Relaxed structures: PtSi

The crystal structure of PtSi was changed from P213 to Pmmn, Pnma or wurtzite. The composition was held, and the atoms and the lattice relaxed within each structure's symmetry.

PtSi (Pmmn), relaxed in PBEsol (VASP):
{"group": "Pmmn", "origin": 2, "cell": {"a": 3.391, "b": 3.416, "c": 4.948}, "sites": [["Pt", "2a", 0.25, 0.25, 0.3237], ["Si", "2a", 0.25, 0.25, 0.8339]]}
